Relaxed structures: IrNiO4

Films of IrNiO4 with (110) faces were cut to different thicknesses. Each has the bulk's composition, and bare surfaces. Indices refer to the conventional cell of the ordered crystal (I41md). On the tetragonal axes of the simpler crystal in which Ni and Ir aren't told apart, (110) is of the type {100}. The in-plane lattice was held at the bulk's, and all atoms relaxed.

The (110) surface of IrNiO4 (I41md), 4.4 Å film, spin-polarized, relaxed in PBEsol:
12
Lattice="5.3377 -0.0005 0 -1.8987 4.9886 0 0 0 16.9189" pbc="T T F"
O 2.387 2.102 6.444
O -1.26 4.602 6.454
Ir 1.027 1.2 7.359
Ni 2.716 3.676 7.397
O 4.533 0.543 7.994
O 1.069 3.065 8.053
O 1.864 0.543 8.925
O 3.738 3.065 8.866
Ni 0.047 3.676 9.522
Ir 3.695 1.199 9.56
O -0.282 2.103 10.474
O 1.409 4.602 10.465

The (110) surface of IrNiO4 (I41md), 6.6 Å film, spin-polarized, relaxed in PBEsol:
18
Lattice="5.3377 -0.0005 0 -1.8987 4.9886 0 0 0 19.1162" pbc="T T F"
O 2.276 2.222 6.444
O -1.358 4.697 6.427
Ir 0.929 1.283 7.371
Ni 2.578 3.789 7.385
O 0.892 3.14 8.033
O 4.518 0.583 8.067
O 1.892 0.529 8.795
O 3.631 3.083 8.817
Ir 3.556 1.287 9.558
Ni -0.1 3.726 9.558
O -0.129 1.996 10.299
O 1.541 4.45 10.321
O 2.556 1.936 11.049
O -1 4.445 11.084
Ni 0.905 1.263 11.731
Ir 2.588 3.819 11.745
O 4.885 0.422 12.673
O 1.254 2.896 12.689

The (110) surface of IrNiO4 (I41md), 6.6 Å film, spin-polarized, relaxed in r2SCAN (doubtful):
18
Lattice="5.3635 0.0186 0 -1.89 5.0195 0 0 0 19.1162" pbc="T T F"
O -1.336 4.902 6.302
O 2.372 2.116 6.445
Ni 2.628 3.816 7.296
Ir 0.962 1.301 7.374
O 0.784 3.111 7.987
O 4.568 0.628 8.083
O 1.917 0.581 8.785
O 3.578 3.104 8.807
Ir 3.599 1.34 9.558
Ni -0.119 3.707 9.558
O -0.108 1.929 10.309
O 1.598 4.517 10.331
O 2.589 1.993 11.034
O -0.998 4.34 11.129
Ir 2.61 3.881 11.743
Ni 0.895 1.294 11.82
O 4.76 0.469 12.671
O 1.43 2.995 12.814

The (110) surface of IrNiO4 (I41md), 8.8 Å film, spin-polarized, relaxed in PBEsol:
24
Lattice="5.3377 -0.0005 0 -1.8987 4.9886 0 0 0 21.3134" pbc="T T F"
O 2.337 2.197 6.443
O -1.319 4.68 6.414
Ir 0.978 1.262 7.372
Ni 2.634 3.762 7.386
O 0.967 3.106 8.049
O 4.592 0.54 8.091
O 1.961 0.491 8.753
O 3.729 3.029 8.769
Ir 3.598 1.247 9.551
Ni -0.029 3.684 9.564
O -0.084 1.933 10.314
O 1.578 4.443 10.338
O 2.528 1.949 10.975
O -1.033 4.427 11
Ni 0.92 1.19 11.749
Ir 2.649 3.742 11.762
O 4.679 0.535 12.544
O 1.011 2.986 12.56
O 3.642 3.035 13.222
O 1.917 0.612 13.264
Ni 3.583 1.268 13.927
Ir 0.028 3.756 13.941
O -0.369 2.186 14.9
O 1.388 4.692 14.87
